Relaxed structures: Ba2BiTaO6

In Ba2BiTaO6, every Ba atom was replaced by Ca or Pb. Each began in the structure of Ba2BiTaO6, and the atoms and the lattice relaxed within its symmetry.

Ca2BiTaO6 (P4/mmm), unstable to distortion according to a learned potential, relaxed in PBE:
{"group": "P4/mmm", "cell": {"a": 4.241, "c": 8.465}, "sites": [["Bi", "1d", 0.5, 0.5, 0.5], ["Ca", "2g", 0, 0, 0.2561], ["O", "2e", 0, 0.5, 0.5], ["O", "2f", 0, 0.5, 0], ["O", "2h", 0.5, 0.5, 0.2271], ["Ta", "1c", 0.5, 0.5, 0]]}

Pb2BiTaO6 (P4/mmm), held on the lattice of Ba2BiTaO6, relaxed in PBE:
{"group": "P4/mmm", "cell": {"a": 4.323, "c": 8.705}, "sites": [["Bi", "1d", 0.5, 0.5, 0.5], ["O", "2e", 0, 0.5, 0.5], ["O", "2f", 0, 0.5, 0], ["O", "2h", 0.5, 0.5, 0.2227], ["Pb", "2g", 0, 0, 0.2619], ["Ta", "1c", 0.5, 0.5, 0]]}
